Relaxed structures: La2Pt6Zn

In La2Pt6Zn, a fraction x of the Pt atoms was replaced by Ir. Every composition used one cell of 9 atoms with 6 of these sites, and the atoms and the lattice relaxed.

La2Pt6Zn (P-3m1), relaxed in PBEsol (GPAW):
{"group": "P-3m1", "cell": {"a": 5.639, "c": 6.058}, "sites": [["La", "2d", "1/3", "2/3", 0.162], ["Pt", "6i", 0.1719, 0.3438, 0.684], ["Zn", "1a", 0, 0, 0]]}

La2Ir2Pt4Zn (C2/m), relaxed in PBEsol (GPAW):
{"group": "C2/m", "cell": {"a": 9.657, "b": 5.585, "c": 6.11, "beta": 92.87}, "sites": [["Ir", "4i", 0.1682, 0, 0.6937], ["La", "4i", 0.1637, 0.5, 0.8398], ["Pt", "8j", 0.0935, 0.2584, 0.331], ["Zn", "2a", 0, 0, 0]]}

La2Ir6Zn (P-3m1), relaxed in PBEsol (GPAW) (doubtful: two programs disagree under PBEsol):
{"group": "P-3m1", "cell": {"a": 5.536, "c": 6.102}, "sites": [["Ir", "6i", 0.1773, 0.3546, 0.6636], ["La", "2d", "1/3", "2/3", 0.1601], ["Zn", "1a", 0, 0, 0]]}
